Relaxed structures from a DFT study of P on B's site in BN (F-43m); neutral

They can include metastable forms, forms that only their symmetry keeps from distorting, and reference structures, such as a clean host or a free molecule. Many lattices were held, and may come from another functional.

A supercell with the defect (31 B, 32 N and 1 P atoms), relaxed in r2SCAN:
64
Lattice="0 7.2267 0 -7.2267 0 0 0 0 7.2267" pbc="T T T"
B -3.622 3.626 0.005
B -0.001 3.606 0.003
B -5.423 5.416 0.02
P -0.137 0.196 0.196
N -6.083 0.934 0.934
N -2.732 0.897 0.897
N -4.492 2.733 0.908
N -0.942 2.726 0.862
N -6.325 4.506 0.91
N -2.718 4.504 0.904
N -4.497 6.305 0.909
N -0.973 6.206 0.958
B -0.263 1.515 1.515
B -3.612 1.812 1.812
B -5.431 3.596 1.844
B -1.8 3.605 1.808
B -7.216 5.363 1.838
B -3.615 5.403 1.816
B -5.334 7.219 1.842
B -1.862 7.205 1.847
N -4.492 0.908 2.733
N -0.942 0.862 2.726
N -2.703 2.709 2.709
N -4.506 4.526 2.718
N -0.9 4.501 2.72
N -6.317 6.325 2.705
N -2.737 6.306 2.727
N -6.27 2.766 2.766
B -3.622 0.005 3.626
B -0.001 0.003 3.606
B -5.431 1.844 3.596
B -1.8 1.808 3.605
B -7.194 3.599 3.599
B -3.614 3.616 3.616
B -5.417 5.419 3.624
B -1.809 5.406 3.614
N -6.325 0.91 4.506
N -2.718 0.904 4.504
N -4.506 2.718 4.527
N -0.9 2.72 4.501
N -6.324 4.538 4.538
N -2.712 4.518 4.518
N -4.526 6.331 4.529
N -0.906 6.316 4.508
B -5.423 0.02 5.416
B -7.216 1.838 5.363
B -3.615 1.816 5.403
B -5.417 3.624 5.42
B -1.809 3.614 5.406
B -3.623 5.42 5.42
B -0.01 5.421 5.421
B -1.835 7.213 5.364
N -0.973 0.958 6.206
N -4.497 0.909 6.305
N -6.317 2.705 6.325
N -2.737 2.727 6.306
N -4.526 4.529 6.331
N -0.906 4.508 6.316
N -6.345 6.341 6.341
N -2.707 6.318 6.318
B -5.334 1.842 7.219
B -1.862 1.847 7.205
B -1.835 5.364 7.213
B -3.615 7.221 7.221

A supercell with the defect (107 B, 108 N and 1 P atoms), relaxed in r2SCAN:
216
Lattice="0 10.84 0 -10.84 0 0 0 0 10.84" pbc="T T T"
B -7.211 3.628 0.006
B -0.001 3.615 0.004
B -9.034 5.414 0.007
B -5.422 5.424 0.001
B -7.228 7.224 0.004
B -0.001 7.216 0.001
B -9.027 9.031 0.017
P -0.138 0.2 0.199
N -9.69 0.933 0.934
N -6.315 0.903 0.903
N -2.739 0.895 0.895
N -8.092 2.736 0.908
N -4.52 2.714 0.902
N -0.946 2.73 0.86
N -9.937 4.512 0.906
N -6.314 4.526 0.905
N -2.715 4.519 0.9
N -8.128 6.322 0.906
N -4.52 6.319 0.903
N -0.905 6.32 0.903
N -9.935 8.121 0.91
N -6.318 8.122 0.905
N -2.73 8.108 0.903
N -8.1 9.92 0.91
N -4.522 9.928 0.901
N -0.975 9.816 0.959
B -0.26 1.523 1.522
B -7.209 1.816 1.816
B -3.624 1.809 1.808
B -9.04 3.604 1.842
B -5.417 3.619 1.81
B -1.801 3.617 1.807
B -10.837 5.409 1.809
B -7.222 5.422 1.815
B -3.614 5.417 1.806
B -9.026 7.216 1.814
B -5.42 7.219 1.81
B -1.811 7.211 1.81
B -10.829 8.98 1.841
B -7.21 9.021 1.811
B -3.632 9.018 1.811
B -8.938 10.835 1.845
B -5.419 10.838 1.81
B -1.867 10.818 1.849
N -8.092 0.908 2.737
N -4.52 0.902 2.714
N -0.945 0.86 2.729
N -6.313 2.716 2.716
N -2.708 2.707 2.707
N -8.11 4.534 2.717
N -4.513 4.517 2.712
N -0.898 4.513 2.708
N -9.933 6.32 2.714
N -6.318 6.326 2.714
N -2.71 6.317 2.712
N -8.125 8.126 2.714
N -4.522 8.121 2.713
N -0.905 8.112 2.726
N -9.929 9.937 2.705
N -6.316 9.932 2.716
N -2.745 9.914 2.726
N -9.877 2.764 2.764
B -7.211 0.007 3.628
B 0 0.005 3.615
B -9.04 1.843 3.604
B -5.417 1.81 3.618
B -1.801 1.807 3.616
B -10.803 3.598 3.598
B -7.222 3.621 3.621
B -3.609 3.612 3.612
B -9.025 5.419 3.622
B -5.417 5.42 3.617
B -1.798 5.411 3.612
B -10.837 7.213 3.624
B -7.223 7.225 3.62
B -3.614 7.22 3.615
B -9.026 9.031 3.619
B -5.421 9.03 3.619
B -1.814 9.024 3.624
B -3.627 10.836 3.625
N -9.937 0.906 4.513
N -6.314 0.905 4.526
N -2.715 0.901 4.519
N -8.11 2.717 4.534
N -4.513 2.712 4.517
N -0.898 2.708 4.513
N -9.93 4.534 4.534
N -6.316 4.522 4.522
N -2.707 4.515 4.515
N -8.125 6.329 4.524
N -4.515 6.322 4.519
N -0.901 6.319 4.52
N -9.934 8.129 4.519
N -6.323 8.13 4.522
N -2.713 8.123 4.521
N -8.127 9.937 4.52
N -4.523 9.933 4.524
N -0.905 9.93 4.517
B -9.034 0.007 5.413
B -5.422 0.001 5.424
B -10.837 1.81 5.409
B -7.221 1.816 5.422
B -3.614 1.807 5.416
B -9.025 3.622 5.419
B -5.417 3.617 5.42
B -1.798 3.612 5.41
B -10.832 5.422 5.422
B -7.223 5.424 5.424
B -3.611 5.418 5.418
B -9.03 7.229 5.425
B -5.42 7.226 5.422
B -1.806 7.221 5.419
B -7.228 9.035 5.424
B -3.617 9.029 5.421
B 0 9.031 5.419
B -1.809 10.839 5.416
N -8.128 0.906 6.322
N -4.52 0.903 6.319
N -0.905 0.903 6.32
N -9.933 2.714 6.32
N -6.318 2.714 6.326
N -2.71 2.712 6.317
N -8.125 4.524 6.329
N -4.515 4.519 6.322
N -0.901 4.52 6.319
N -9.935 6.33 6.331
N -6.323 6.327 6.327
N -2.71 6.322 6.322
N -8.131 8.134 6.329
N -4.519 8.128 6.324
N -0.904 8.127 6.322
N -9.938 9.938 6.322
N -6.327 9.937 6.327
N -2.714 9.933 6.319
B -7.228 0.004 7.224
B -0.001 0.001 7.215
B -9.026 1.814 7.215
B -5.42 1.81 7.219
B -1.811 1.811 7.21
B -10.837 3.624 7.213
B -7.223 3.62 7.225
B -3.614 3.616 7.22
B -9.03 5.425 7.228
B -5.42 5.422 7.226
B -1.806 5.42 7.22
B -7.228 7.229 7.229
B -3.616 7.224 7.223
B 0 7.227 7.227
B -9.036 9.038 7.228
B -5.425 9.032 7.226
B -1.811 9.025 7.216
B -3.625 10.839 7.212
N -9.935 0.91 8.121
N -6.318 0.904 8.122
N -2.73 0.903 8.107
N -8.125 2.714 8.126
N -4.522 2.713 8.121
N -0.905 2.726 8.111
N -9.934 4.519 8.129
N -6.323 4.522 8.13
N -2.713 4.521 8.123
N -8.131 6.329 8.134
N -4.519 6.324 8.128
N -0.904 6.322 8.127
N -9.942 8.136 8.136
N -6.328 8.132 8.132
N -2.713 8.125 8.125
N -8.135 9.941 8.135
N -4.52 9.933 8.125
N -0.911 9.932 8.118
B -9.027 0.017 9.031
B -10.83 1.842 8.979
B -7.21 1.812 9.021
B -3.632 1.812 9.018
B -9.026 3.619 9.031
B -5.421 3.619 9.029
B -1.814 3.625 9.023
B -7.228 5.424 9.034
B -3.617 5.421 9.029
B 0 5.419 9.031
B -9.036 7.229 9.037
B -5.425 7.226 9.032
B -1.811 7.216 9.025
B -7.229 9.035 9.035
B -3.622 9.025 9.025
B -0.014 9.032 9.031
B -5.421 10.839 9.026
B -1.843 10.826 8.974
N -0.976 0.959 9.816
N -8.1 0.91 9.921
N -4.522 0.901 9.928
N -9.929 2.705 9.937
N -6.316 2.716 9.932
N -2.746 2.726 9.914
N -8.127 4.52 9.937
N -4.523 4.524 9.933
N -0.905 4.517 9.93
N -9.938 6.322 9.938
N -6.327 6.327 9.937
N -2.714 6.319 9.933
N -8.135 8.135 9.941
N -4.52 8.125 9.933
N -0.911 8.119 9.932
N -9.953 9.948 9.948
N -6.319 9.933 9.933
N -2.715 9.929 9.929
B -8.939 1.845 10.835
B -5.419 1.81 10.837
B -1.867 1.849 10.818
B -3.627 3.625 10.836
B -1.809 5.417 10.838
B -3.625 7.213 10.838
B -5.421 9.027 10.838
B -1.843 8.974 10.826
B -7.208 10.838 10.838
B -3.63 10.836 10.836

A supercell with the defect (31 B, 32 N and 1 P atoms), relaxed in HSE06 with r2SCAN's correction to the forces for the k-mesh:
64
Lattice="0 7.1949 0 -7.1949 0 0 0 0 7.1949" pbc="T T T"
B -7.192 3.591 0.001
B -3.602 3.611 0.002
B -5.397 5.394 0.019
P -0.131 0.192 0.189
N -6.058 0.931 0.932
N -2.717 0.891 0.893
N -4.47 2.721 0.904
N -0.935 2.714 0.858
N -6.295 4.485 0.906
N -2.705 4.482 0.901
N -4.476 6.277 0.905
N -0.968 6.175 0.955
B -0.255 1.51 1.508
B -3.592 1.805 1.803
B -5.403 3.583 1.833
B -1.789 3.59 1.799
B -7.181 5.34 1.828
B -3.596 5.38 1.806
B -5.308 7.187 1.834
B -1.848 7.174 1.835
N -4.47 0.903 2.722
N -0.935 0.857 2.715
N -2.69 2.696 2.698
N -4.486 4.505 2.706
N -0.895 4.48 2.709
N -6.288 6.295 2.693
N -2.723 6.277 2.715
N -6.242 2.752 2.753
B -7.192 0.003 3.589
B -3.602 0.005 3.609
B -5.403 1.836 3.58
B -1.789 1.801 3.588
B -7.16 3.585 3.583
B -3.595 3.6 3.598
B -5.39 5.396 3.606
B -1.798 5.384 3.596
N -6.295 0.905 4.487
N -2.705 0.9 4.484
N -4.486 2.704 4.507
N -0.895 2.708 4.482
N -6.295 4.517 4.518
N -2.699 4.497 4.498
N -4.505 6.301 4.51
N -0.901 6.287 4.488
B -7.181 1.831 5.338
B -1.825 7.182 5.338
B -5.397 0.021 5.391
B -3.596 1.809 5.377
B -5.39 3.609 5.394
B -1.798 3.598 5.381
B -3.604 5.397 5.394
B -0.008 5.398 5.395
N -0.968 0.953 6.176
N -4.476 0.904 6.278
N -6.288 2.691 6.297
N -2.723 2.714 6.278
N -4.505 4.508 6.303
N -0.901 4.487 6.289
N -6.319 6.314 6.315
N -2.694 6.289 6.29
B -5.308 1.836 7.185
B -1.848 1.837 7.172
B -1.824 5.341 7.179
B -3.596 7.191 7.188

A supercell with the defect (31 B, 32 N and 1 P atoms), relaxed in PBEsol with r2SCAN's correction to the forces for the k-mesh:
64
Lattice="0 7.2134 0 -7.2134 0 0 0 0 7.2134" pbc="T T T"
B -7.212 3.603 0
B -3.612 3.621 0.001
B -5.41 5.408 0.017
P -0.134 0.2 0.197
N -6.062 0.936 0.939
N -2.723 0.894 0.895
N -4.481 2.728 0.906
N -0.936 2.725 0.863
N -6.312 4.497 0.907
N -2.713 4.494 0.903
N -4.487 6.292 0.906
N -0.973 6.187 0.962
B -0.227 1.547 1.544
B -3.601 1.809 1.806
B -5.418 3.591 1.832
B -1.795 3.602 1.803
B -7.2 5.354 1.832
B -3.606 5.393 1.81
B -5.319 7.203 1.838
B -1.85 7.196 1.838
N -4.481 0.904 2.729
N -0.936 0.861 2.726
N -6.27 2.747 2.749
N -2.698 2.703 2.705
N -4.501 4.513 2.712
N -0.899 4.492 2.717
N -6.305 6.311 2.699
N -2.731 6.293 2.723
B -7.212 0.002 3.6
B -3.612 0.004 3.618
B -5.417 1.835 3.588
B -1.795 1.805 3.599
B -7.183 3.594 3.592
B -3.606 3.608 3.606
B -5.405 5.409 3.614
B -1.803 5.398 3.605
N -6.312 0.906 4.498
N -2.713 0.902 4.495
N -4.501 2.71 4.515
N -0.899 2.715 4.493
N -6.313 4.525 4.527
N -2.707 4.508 4.51
N -4.517 6.316 4.52
N -0.904 6.303 4.5
B -5.41 0.019 5.405
B -7.2 1.835 5.351
B -3.605 1.813 5.39
B -5.405 3.617 5.406
B -1.804 3.608 5.395
B -3.613 5.41 5.407
B -0.008 5.411 5.408
B -1.829 7.2 5.351
N -0.973 0.96 6.187
N -4.487 0.905 6.293
N -6.305 2.697 6.313
N -2.73 2.721 6.295
N -4.517 4.519 6.317
N -0.904 4.499 6.304
N -6.332 6.327 6.328
N -2.701 6.305 6.306
B -5.319 1.84 7.2
B -1.849 1.841 7.193
B -1.829 5.355 7.198
B -3.604 7.209 7.206
